Relaxed structures: LiSr3Be3B3O9F4

In LiSr3Be3B3O9F4, one F atom in 8 (3-fold site) was replaced by S or Cl. All runs used one cell of 46 atoms, in which the atoms and the lattice relaxed.

LiSr3Be3B3O9F4 (R3m), relaxed in r2SCAN (VASP):
{"group": "R3m", "cell": {"a": 10.466, "c": 8.307}, "sites": [["B", "9b", 0.1764, 0.3529, 0.416], ["Be", "9b", 0.0908, 0.1815, 0.6425], ["F", "3a", 0, 0, 0.676], ["F", "9b", 0.0882, 0.1763, 0.1035], ["Li", "3a", 0, 0, 0.9977], ["O", "9b", 0.1018, 0.2035, 0.4531], ["O", "18c", 0.0951, 0.4218, 0.3965], ["Sr", "9b", 0.2006, 0.4013, 0.9435]]}

LiSr3Be3B3O9F4 (R3m), relaxed in PBEsol (Quantum ESPRESSO):
{"group": "R3m", "cell": {"a": 10.427, "c": 8.291}, "sites": [["B", "9b", 0.1758, 0.3517, 0.4153], ["Be", "9b", 0.0906, 0.1812, 0.6423], ["F", "3a", 0, 0, 0.678], ["F", "9b", 0.0889, 0.1778, 0.1047], ["Li", "3a", 0, 0, 0], ["O", "9b", 0.1006, 0.2013, 0.4516], ["O", "18c", 0.0936, 0.4206, 0.3964], ["Sr", "9b", 0.2005, 0.401, 0.9436]]}

LiSr3Be3B3O9F4 (R3m), relaxed in SG4 (VASP):
{"group": "R3m", "cell": {"a": 10.455, "c": 8.313}, "sites": [["B", "9b", 0.1764, 0.3528, 0.4156], ["Be", "9b", 0.0907, 0.1814, 0.6421], ["F", "3a", 0, 0, 0.6756], ["F", "9b", 0.0888, 0.1776, 0.1047], ["Li", "3a", 0, 0, 0.999], ["O", "9b", 0.1014, 0.2029, 0.4523], ["O", "18c", 0.0945, 0.4215, 0.3963], ["Sr", "9b", 0.2005, 0.4011, 0.944]]}

S substituting for F (3-fold site) in LiSr3Be3B3O9F4 (R3m), 1 in 8, spin-polarized, relaxed in r2SCAN (VASP):
{"group": "R3m", "cell": {"a": 10.43, "c": 17.118}, "sites": [["B", "9b", 0.0113, 0.5056, 0.0345], ["B", "9b", 0.0185, 0.5093, 0.5376], ["Be", "9b", 0.182, 0.091, 0.8184], ["Be", "9b", 0.194, 0.097, 0.3175], ["F", "3a", 0, 0, 0.8359], ["F", "9b", 0.1768, 0.0884, 0.0568], ["F", "9b", 0.1831, 0.0916, 0.5623], ["Li", "3a", 0, 0, 0.0089], ["Li", "3a", 0, 0, 0.5223], ["O", "9b", 0.1997, 0.0998, 0.7265], ["O", "9b", 0.2025, 0.1013, 0.2251], ["O", "18c", 0.0068, 0.2467, 0.8606], ["O", "18c", 0.01, 0.258, 0.3548], ["S", "3a", 0, 0, 0.39], ["Sr", "9b", 0.0613, 0.5307, 0.3067], ["Sr", "9b", 0.0623, 0.5311, 0.8077]]}

S substituting for F (3-fold site) in LiSr3Be3B3O9F4 (R3m), 1 in 8, spin-polarized, relaxed in PBEsol (Quantum ESPRESSO):
{"group": "R3m", "cell": {"a": 10.399, "c": 17.041}, "sites": [["B", "9b", 0.0106, 0.5053, 0.0346], ["B", "9b", 0.0176, 0.5088, 0.5375], ["Be", "9b", 0.1816, 0.0908, 0.8186], ["Be", "9b", 0.1929, 0.0965, 0.3176], ["F", "3a", 0, 0, 0.8373], ["F", "9b", 0.1783, 0.0891, 0.0569], ["F", "9b", 0.1839, 0.0919, 0.5616], ["Li", "3a", 0, 0, 0.0094], ["Li", "3a", 0, 0, 0.5209], ["O", "9b", 0.1974, 0.0987, 0.7258], ["O", "9b", 0.2005, 0.1002, 0.2245], ["O", "18c", 0.0065, 0.2476, 0.8609], ["O", "18c", 0.0096, 0.2586, 0.3554], ["S", "3a", 0, 0, 0.3878], ["Sr", "9b", 0.0619, 0.531, 0.3067], ["Sr", "9b", 0.063, 0.5315, 0.808]]}

Cl substituting for F (3-fold site) in LiSr3Be3B3O9F4 (R3m), 1 in 8, relaxed in r2SCAN (VASP):
{"group": "R3m", "cell": {"a": 10.463, "c": 16.948}, "sites": [["B", "9b", 0.011, 0.5055, 0.0351], ["B", "9b", 0.0194, 0.5097, 0.5382], ["Be", "9b", 0.1813, 0.0907, 0.8188], ["Be", "9b", 0.1995, 0.0998, 0.3196], ["Cl", "3a", 0, 0, 0.3841], ["F", "3a", 0, 0, 0.8375], ["F", "9b", 0.1758, 0.0879, 0.0561], ["F", "9b", 0.1811, 0.0906, 0.5582], ["Li", "3a", 0, 0, 0.0062], ["Li", "3a", 0, 0, 0.5173], ["O", "9b", 0.1985, 0.0993, 0.726], ["O", "9b", 0.2035, 0.1018, 0.2262], ["O", "18c", 0.007, 0.2461, 0.8613], ["O", "18c", 0.0103, 0.259, 0.3561], ["Sr", "9b", 0.0629, 0.5314, 0.3068], ["Sr", "9b", 0.0659, 0.5329, 0.8081]]}

Cl substituting for F (3-fold site) in LiSr3Be3B3O9F4 (R3m), 1 in 8, relaxed in PBEsol (Quantum ESPRESSO):
{"group": "R3m", "cell": {"a": 10.432, "c": 16.877}, "sites": [["B", "9b", 0.0101, 0.5051, 0.0352], ["B", "9b", 0.0185, 0.5092, 0.5381], ["Be", "9b", 0.1809, 0.0904, 0.8189], ["Be", "9b", 0.1988, 0.0994, 0.3196], ["Cl", "3a", 0, 0, 0.3813], ["F", "3a", 0, 0, 0.8387], ["F", "9b", 0.177, 0.0885, 0.0563], ["F", "9b", 0.1822, 0.0911, 0.5578], ["Li", "3a", 0, 0, 0.0066], ["Li", "3a", 0, 0, 0.5166], ["O", "9b", 0.1963, 0.0982, 0.7254], ["O", "9b", 0.2016, 0.1008, 0.2256], ["O", "18c", 0.0066, 0.247, 0.8615], ["O", "18c", 0.0099, 0.2598, 0.3567], ["Sr", "9b", 0.0632, 0.5316, 0.307], ["Sr", "9b", 0.0665, 0.5332, 0.8082]]}

Cl substituting for F (3-fold site) in LiSr3Be3B3O9F4 (R3m), 1 in 8, relaxed in SG4 (VASP):
{"group": "R3m", "cell": {"a": 10.465, "c": 16.903}, "sites": [["B", "9b", 0.0112, 0.5056, 0.0354], ["B", "9b", 0.0197, 0.5099, 0.5383], ["Be", "9b", 0.1809, 0.0905, 0.819], ["Be", "9b", 0.199, 0.0995, 0.3197], ["Cl", "3a", 0, 0, 0.3789], ["F", "3a", 0, 0, 0.8378], ["F", "9b", 0.1766, 0.0883, 0.0561], ["F", "9b", 0.1817, 0.0908, 0.5574], ["Li", "3a", 0, 0, 0.0057], ["Li", "3a", 0, 0, 0.5153], ["O", "9b", 0.1979, 0.099, 0.7257], ["O", "9b", 0.2033, 0.1017, 0.2259], ["O", "18c", 0.0067, 0.246, 0.8616], ["O", "18c", 0.01, 0.259, 0.3569], ["Sr", "9b", 0.0635, 0.5318, 0.3073], ["Sr", "9b", 0.067, 0.5335, 0.8085]]}
